Orthorhombic Au4PbSiSb4 from first principles

The starting structure is that of Au2PbP2 (Cmcm), with P replaced by Sb and half of the Pb replaced by Si in one ordered arrangement.

Method
The geometry is from PBEsol (GPAW, 550 eV cutoff) under symmetry constraints. Values from the machine-learned potential MACE-MPA-0 follow a separate relaxation.

Computing times, on virtual CPUs of a shared server
Method | k-points | One run
PBEsol (GPAW) | 2×11×11 | 5.5 min on 8 CPUs
r2SCAN+rVV10 (VASP) | 2×11×11 | not given
MACE-MPA-0 | n/a | under 1 s on 1 CPU
One run is the wall time to compute the 10-atom cell from scratch, at fixed geometry with those k-points, plus any analysis of its bands, orbitals and charges, which differs between methods.

A machine-learned potential finds that this structure, once disturbed, distorts and gains at least 87 meV per atom. The density of states is a broadened average over interpolated bands, and can be 20% or more from the value at the Fermi level itself.

Structure
The crystal is orthorhombic, Amm2 (No. 38), with a = 14.111 Å, b = 3.104 Å, c = 11.394 Å. Its sites are Si 2a (0, 0, 0.5129); Sb 4c (0.3113, 0, 0.2052), 4c (0.1265, 0, 0.8921); Au 4c (0.3127, 0, 0.9577), 2b (1/2, 0, 0.2012), 2a (0, 0, 0.7150); Pb 2b (1/2, 0, 0.4609).

Properties
Formation energy (eV/atom): PBEsol gives 0.167, MACE-MPA-0 gives 0.097
Volume per atom (Å³): PBEsol gives 24.95, MACE-MPA-0 gives 26.53
Density of states at E_F (states/eV per atom): PBEsol gives 0.50

It has no band gap in PBEsol, and the states at the Fermi level are mainly Sb p and Au d. With 3×14×14 k-points in place of 2×11×11, PBEsol gives a density of states at E_F of 0.55 states/eV per atom.

Stability
At 0 K, MACE-MPA-0 finds almost no stiffness against one strain. In PBEsol it is unstable against its elements.